Crystal record: Rh3NiAl6 (P3m1)

The starting structure is that of CoCu3Al6 (P3m1), with Co replaced by Ni and Cu replaced by Rh.

How was it computed?
r2SCAN: meta-GGA DFT (our DFT code), gave the structure
HSE06: hybrid DFT (our DFT code), at the r2SCAN geometry
PBEsol: plane-wave DFT (our DFT code), relaxed for itself
PET-OMat-S: machine-learned potential, relaxed for itself

Computing times, on virtual CPUs of a shared AMD EPYC server
Method | k-points | One run
r2SCAN (our DFT code) | 9×9×3 | 78 s on 1 CPU
r2SCAN (VASP) | 9×9×3 | not given
PBEsol (our DFT code) | 9×9×3 | 32 s on 1 CPU
r2SCAN (our DFT code, second run) | 9×9×3 | 46 s on 1 CPU
HSE06 (our DFT code) | 9×9×3 | 1.8 min on 4 CPUs
PET-OMat-S | n/a | under 1 s on 1 CPU
One run is the wall time to compute the 10-atom cell from scratch, at fixed geometry with those k-points, plus any analysis of its bands, orbitals and charges, which differs between methods.

The properties listed below are for a state with no moment on Ni. HSE06 tends to make a metal's bands too wide and its moments too large, so a GGA is often nearer to measurement. The density of states is a broadened average over interpolated bands, and can be 20% or more from the value at the Fermi level itself.

Where are the atoms?
The crystal is trigonal (P3m1). Its primitive cell in POSCAR format:
Rh3NiAl6
1.0
2.0594 -3.5669 0
-4.1187 0 0
0 0 -10.1358
Al Ni Rh
6 1 3
Direct
0 0 0.8176
0 0 0.3259
0.3333 0.6667 0.6749
0.3333 0.6667 0.1788
0.6667 0.3333 0.9985
0.6667 0.3333 0.5032
0 0 0.5751
0 0 0.0792
0.3333 0.6667 0.9184
0.3333 0.6667 0.4281

What is known of its stability?
At 0 K, PBEsol finds no imaginary vibration at the zone centre.

What does the calculation predict?
Property | Method and value
Formation energy (eV/atom) | r2SCAN gives −0.819, PBEsol gives −0.760, PET-OMat-S gives −0.771
Volume per atom (Å³) | r2SCAN gives 14.89, PBEsol gives 14.82, PET-OMat-S gives 15.19
Bulk modulus (GPa) | PBEsol gives 154, PET-OMat-S gives 140
Density of states at E_F (states/eV per atom) | r2SCAN gives 0.48, HSE06 gives 0.40, PBEsol gives 0.50
Shear modulus (GPa) | PBEsol gives 67, PET-OMat-S gives 58
Debye temperature from elasticity (K) | PBEsol gives 456, PET-OMat-S gives 425

It has no band gap in r2SCAN. It has none in HSE06 either.